Relaxed structures: GeSi2

Films of GeSi2 with (11-20) faces were cut to different thicknesses. Hydrogen caps every broken bond. Indices refer to the conventional cell of the ordered crystal (P3m1). On the cubic axes of the simpler crystal in which Si and Ge aren't told apart, (11-20) is of the type {110}. The in-plane lattice was held at the bulk's, and all atoms relaxed.

The (11-20) surface of GeSi2 (P3m1), 5.9 Å film, hydrogen-capped, relaxed in PBEsol (GPAW):
30
Lattice="9.5475 0 0 0 6.7595 0 0 0 19.4451" pbc="T T F"
H 5.036 0.373 6.516
H 8.276 4.878 6.516
H 8.458 1.844 6.554
H 1.847 2.704 6.592
H 5.231 4.104 6.556
H 2.134 6.309 6.591
Ge 5.562 1.133 7.778
Si 7.95 1.118 7.775
Si 2.387 3.394 7.823
Si 4.729 3.372 7.777
Si 1.62 5.616 7.83
Ge 8.775 5.638 7.788
Si 2.397 0.011 9.723
Si 4.748 0.001 9.723
Si 1.618 2.243 9.723
Ge 8.757 2.246 9.723
Ge 5.548 4.498 9.723
Si 7.948 4.503 9.723
Si 2.387 3.394 11.623
Si 1.62 5.616 11.615
Ge 5.562 1.133 11.667
Si 7.95 1.118 11.67
Si 4.729 3.372 11.668
Ge 8.775 5.638 11.657
H 5.036 0.373 12.929
H 8.458 1.844 12.891
H 1.847 2.704 12.853
H 5.231 4.104 12.889
H 8.276 4.878 12.929
H 2.134 6.309 12.854
